Magnetic moments of LiCrGe2O6 (C2/c)

The starting structure is Materials Project mp-1105411.

Method
VASP relaxed the atoms and the lattice in PBE+U, with PBE PAW potentials (Li_sv, O, Cr_pv, Ge_d), a 520 eV cutoff, Gaussian smearing of 0.05 eV, U = 3.7 eV on Cr d and 4×4×5 k-points along the computed cell's own vectors. r2SCAN was run once at that geometry, with no U, from the same starting spins. Its potential for Cr has the 3p shell in the core. The spins are collinear and spin–orbit coupling is left out, so no moment has an orbital part. An atom's moment is the part within a sphere round it, so the atoms' moments needn't add up to the cell's. In a test, such moments on V to Ni lay typically 0.2 to 0.4 μB from measured ordered moments. In a test, a search of spin orders like the one below ended with antiparallel spins for three in four known antiferromagnets, and with parallel ones for seven in eight ferromagnets.

Computing times, on virtual CPUs of a shared server
Method | k-points | Work | Runs | Total CPU time
PBE+U (VASP) | 4×4×5 | 1 cell of 20 atoms, relaxed | 3 | 65 min
r2SCAN (VASP) | 4×4×5 | 1 cell of 20 atoms, fixed geometry | 1 | 69 min
A total includes any relaxation, mostly from another method's geometry, and further runs for band edges, spin states, other properties or references, whose cells and meshes can differ.

The PBE+U formation energy is against the pure elements, each relaxed by the same method but with no U on Cr. It includes the fitted corrections of Wang et al. (2021) that the Materials Project uses: −0.687 eV for each O and −1.999 eV for each Cr. In a test on known compounds, such values lay typically 0.05 eV per atom from measured enthalpies, and over 0.18 in one case of ten. It doesn't show whether the crystal is stable against other compounds.

Structure
The crystal is monoclinic (C2/c). Its 20-atom cell in extended XYZ format, in Å:
20
Lattice="5.1392 -4.3596 -0.0022 5.1392 4.3596 -0.0022 -2.017 0 5.1978" pbc="T T T"
Li 3.626 1.966 3.896
Li 4.635 -1.966 1.297
O -0.228 -0.791 3.339
O 7.481 -0.791 4.453
O 8.49 0.791 1.854
O 0.78 0.791 0.74
O 2.086 -2.431 4.124
O 5.167 -2.431 3.668
O 6.175 2.431 1.069
O 3.095 2.431 1.525
O 2.548 0.266 3.007
O 4.705 0.266 4.786
O 5.714 -0.266 2.187
O 3.556 -0.266 0.408
Cr 3.626 -3.599 3.896
Cr 4.635 3.599 1.297
Ge 1.469 -0.826 3.905
Ge 5.784 -0.826 3.887
Ge 6.792 0.826 1.288
Ge 2.478 0.826 1.306

Spin moments in μB, in the same order of atoms:
PBE+U: 0.00 0.00 −0.03 −0.03 −0.03 −0.03 0.00 0.00 0.00 0.00 0.00 0.00 0.00 0.00 2.92 2.92 0.01 0.01 0.01 0.01
r2SCAN: 0.00 0.00 −0.02 −0.02 −0.02 −0.02 0.02 0.02 0.02 0.02 0.00 0.00 0.00 0.00 2.86 2.86 0.01 0.01 0.01 0.01

Results
Net spin moment of the 20-atom cell: PBE+U gives 6.00 μB, r2SCAN gives 6.00 μB
Formation energy: PBE+U gives −2.227 eV/atom
Volume: PBE+U gives 11.64 Å³ per atom

In PBE+U the state given has parallel spins, and a gap at the computed k-points. Its spins started with sizes of 4 μB on Cr. The crystal was first relaxed from a start with parallel spins, and one other pattern of signs was then tried at that geometry. The first state is the one given. The other had antiparallel spins that cancel, and lay 4 meV per atom of Cr above it. So small a difference leaves the true order open. The relaxation kept the symmetry of the atoms and their starting spins. Any distortions of under 0.02 Å were then averaged out.